Relaxed structures: Zr2WSi2

In Zr2WSi2, every Si atom was replaced by C, Al or Ge. Each began in the structure of Zr2WSi2, and the atoms and the lattice relaxed within its symmetry.

Zr2WSi2 (P4/mbm), relaxed in vdW-DF3-opt1 (Quantum ESPRESSO):
{"group": "P4/mbm", "cell": {"a": 6.685, "c": 3.769}, "sites": [["Si", "4h", 0.1283, 0.3717, 0.5], ["W", "2b", 0, 0, 0.5], ["Zr", "4g", 0.1747, 0.6747, 0]]}

Zr2WSi2 (P4/mbm), relaxed in LDA+SOC (our DFT code):
{"group": "P4/mbm", "cell": {"a": 6.625, "c": 3.729}, "sites": [["Si", "4h", 0.1282, 0.3718, 0.5], ["W", "2b", 0, 0, 0.5], ["Zr", "4g", 0.1746, 0.6746, 0]]}

Zr2WSi2 (P4/mbm), relaxed in r2SCAN+SOC (our DFT code):
{"group": "P4/mbm", "cell": {"a": 6.696, "c": 3.798}, "sites": [["Si", "4h", 0.1281, 0.3719, 0.5], ["W", "2b", 0, 0, 0.5], ["Zr", "4g", 0.1747, 0.6747, 0]]}

Zr2WSi2 (P4/mbm), relaxed in HSE12s (our DFT code):
{"group": "P4/mbm", "cell": {"a": 6.672, "c": 3.781}, "sites": [["Si", "4h", 0.1281, 0.3719, 0.5], ["W", "2b", 0, 0, 0.5], ["Zr", "4g", 0.1748, 0.6748, 0]]}

Zr2WC2 (P4/mbm), relaxed in PBEsol (VASP):
{"group": "P4/mbm", "cell": {"a": 6.17, "c": 3.332}, "sites": [["C", "4h", 0.1546, 0.3454, 0.5], ["W", "2b", 0, 0, 0.5], ["Zr", "4g", 0.1632, 0.6632, 0]]}

Zr2WC2 (P4/mbm), relaxed in vdW-DF3-opt1 (Quantum ESPRESSO):
{"group": "P4/mbm", "cell": {"a": 6.19, "c": 3.338}, "sites": [["C", "4h", 0.155, 0.345, 0.5], ["W", "2b", 0, 0, 0.5], ["Zr", "4g", 0.1632, 0.6632, 0]]}

Zr2WC2 (P4/mbm), relaxed in LDA+SOC (our DFT code):
{"group": "P4/mbm", "cell": {"a": 6.128, "c": 3.309}, "sites": [["C", "4h", 0.1546, 0.3454, 0.5], ["W", "2b", 0, 0, 0.5], ["Zr", "4g", 0.163, 0.663, 0]]}

Zr2WC2 (P4/mbm), relaxed in r2SCAN+SOC (our DFT code):
{"group": "P4/mbm", "cell": {"a": 6.221, "c": 3.356}, "sites": [["C", "4h", 0.1573, 0.3427, 0.5], ["W", "2b", 0, 0, 0.5], ["Zr", "4g", 0.1631, 0.6631, 0]]}

Zr2WC2 (P4/mbm), relaxed in HSE06 (our DFT code):
{"group": "P4/mbm", "cell": {"a": 6.186, "c": 3.348}, "sites": [["C", "4h", 0.1562, 0.3438, 0.5], ["W", "2b", 0, 0, 0.5], ["Zr", "4g", 0.1635, 0.6635, 0]]}

Zr2WC2 (P4/mbm), relaxed in HSE12s (our DFT code):
{"group": "P4/mbm", "cell": {"a": 6.179, "c": 3.345}, "sites": [["C", "4h", 0.1565, 0.3435, 0.5], ["W", "2b", 0, 0, 0.5], ["Zr", "4g", 0.1635, 0.6635, 0]]}

Zr2WAl2 (P4/mbm), relaxed in PBEsol (VASP):
{"group": "P4/mbm", "cell": {"a": 6.985, "c": 3.718}, "sites": [["Al", "4h", 0.128, 0.372, 0.5], ["W", "2b", 0, 0, 0.5], ["Zr", "4g", 0.1766, 0.6766, 0]]}

Zr2WAl2 (P4/mbm), relaxed in vdW-DF3-opt1 (Quantum ESPRESSO):
{"group": "P4/mbm", "cell": {"a": 6.987, "c": 3.727}, "sites": [["Al", "4h", 0.1277, 0.3723, 0.5], ["W", "2b", 0, 0, 0.5], ["Zr", "4g", 0.1768, 0.6768, 0]]}

Zr2WAl2 (P4/mbm), relaxed in LDA+SOC (our DFT code):
{"group": "P4/mbm", "cell": {"a": 6.929, "c": 3.69}, "sites": [["Al", "4h", 0.1279, 0.3721, 0.5], ["W", "2b", 0, 0, 0.5], ["Zr", "4g", 0.1767, 0.6767, 0]]}

Zr2WAl2 (P4/mbm), relaxed in r2SCAN+SOC (our DFT code):
{"group": "P4/mbm", "cell": {"a": 7.021, "c": 3.757}, "sites": [["Al", "4h", 0.1279, 0.3721, 0.5], ["W", "2b", 0, 0, 0.5], ["Zr", "4g", 0.1767, 0.6767, 0]]}

Zr2WAl2 (P4/mbm), relaxed in HSE06 (our DFT code):
{"group": "P4/mbm", "cell": {"a": 7.004, "c": 3.746}, "sites": [["Al", "4h", 0.1283, 0.3717, 0.5], ["W", "2b", 0, 0, 0.5], ["Zr", "4g", 0.1768, 0.6768, 0]]}

Zr2WAl2 (P4/mbm), relaxed in HSE12s (our DFT code):
{"group": "P4/mbm", "cell": {"a": 6.998, "c": 3.748}, "sites": [["Al", "4h", 0.1282, 0.3718, 0.5], ["W", "2b", 0, 0, 0.5], ["Zr", "4g", 0.1769, 0.6769, 0]]}

Zr2WGe2 (P4/mbm), relaxed in vdW-DF3-opt1 (Quantum ESPRESSO):
{"group": "P4/mbm", "cell": {"a": 6.789, "c": 3.787}, "sites": [["Ge", "4h", 0.1323, 0.3677, 0.5], ["W", "2b", 0, 0, 0.5], ["Zr", "4g", 0.1729, 0.6729, 0]]}

Zr2WGe2 (P4/mbm), relaxed in LDA+SOC (our DFT code):
{"group": "P4/mbm", "cell": {"a": 6.731, "c": 3.754}, "sites": [["Ge", "4h", 0.1321, 0.3679, 0.5], ["W", "2b", 0, 0, 0.5], ["Zr", "4g", 0.1729, 0.6729, 0]]}

Zr2WGe2 (P4/mbm), relaxed in r2SCAN+SOC (our DFT code):
{"group": "P4/mbm", "cell": {"a": 6.816, "c": 3.826}, "sites": [["Ge", "4h", 0.132, 0.368, 0.5], ["W", "2b", 0, 0, 0.5], ["Zr", "4g", 0.1732, 0.6732, 0]]}

Zr2WGe2 (P4/mbm), relaxed in HSE06 (our DFT code):
{"group": "P4/mbm", "cell": {"a": 6.798, "c": 3.809}, "sites": [["Ge", "4h", 0.1319, 0.3681, 0.5], ["W", "2b", 0, 0, 0.5], ["Zr", "4g", 0.1733, 0.6733, 0]]}

Zr2WGe2 (P4/mbm), relaxed in HSE12s (our DFT code):
{"group": "P4/mbm", "cell": {"a": 6.791, "c": 3.81}, "sites": [["Ge", "4h", 0.1316, 0.3684, 0.5], ["W", "2b", 0, 0, 0.5], ["Zr", "4g", 0.1736, 0.6736, 0]]}

Zr2WAl2 (P4/mbm), held on the lattice of Zr2WSi2, relaxed in r2SCAN (our DFT code):
{"group": "P4/mbm", "cell": {"a": 6.698, "c": 3.795}, "sites": [["Al", "4h", 0.1288, 0.3712, 0.5], ["W", "2b", 0, 0, 0.5], ["Zr", "4g", 0.1763, 0.6763, 0]]}

Zr2WAl2 (P4/mbm), held on the lattice of Zr2WSi2, relaxed in PBEsol (VASP):
{"group": "P4/mbm", "cell": {"a": 6.669, "c": 3.755}, "sites": [["Al", "4h", 0.1288, 0.3713, 0.5], ["W", "2b", 0, 0, 0.5], ["Zr", "4g", 0.1761, 0.6761, 0]]}

Zr2WAl2 (P4/mbm), held on the lattice of Zr2WSi2, relaxed in vdW-DF3-opt1 (Quantum ESPRESSO):
{"group": "P4/mbm", "cell": {"a": 6.685, "c": 3.769}, "sites": [["Al", "4h", 0.1285, 0.3715, 0.5], ["W", "2b", 0, 0, 0.5], ["Zr", "4g", 0.1763, 0.6763, 0]]}

Zr2WAl2 (P4/mbm), held on the lattice of Zr2WSi2, relaxed in LDA+SOC (our DFT code):
{"group": "P4/mbm", "cell": {"a": 6.625, "c": 3.729}, "sites": [["Al", "4h", 0.1287, 0.3713, 0.5], ["W", "2b", 0, 0, 0.5], ["Zr", "4g", 0.1762, 0.6762, 0]]}

Zr2WAl2 (P4/mbm), held on the lattice of Zr2WSi2, relaxed in r2SCAN+SOC (our DFT code):
{"group": "P4/mbm", "cell": {"a": 6.696, "c": 3.798}, "sites": [["Al", "4h", 0.1288, 0.3712, 0.5], ["W", "2b", 0, 0, 0.5], ["Zr", "4g", 0.1764, 0.6764, 0]]}

Zr2WAl2 (P4/mbm), held on the lattice of Zr2WSi2, relaxed in HSE06 (our DFT code):
{"group": "P4/mbm", "cell": {"a": 6.68, "c": 3.78}, "sites": [["Al", "4h", 0.129, 0.371, 0.5], ["W", "2b", 0, 0, 0.5], ["Zr", "4g", 0.1767, 0.6767, 0]]}

Zr2WAl2 (P4/mbm), held on the lattice of Zr2WSi2, relaxed in HSE12s (our DFT code):
{"group": "P4/mbm", "cell": {"a": 6.672, "c": 3.781}, "sites": [["Al", "4h", 0.129, 0.371, 0.5], ["W", "2b", 0, 0, 0.5], ["Zr", "4g", 0.1768, 0.6768, 0]]}
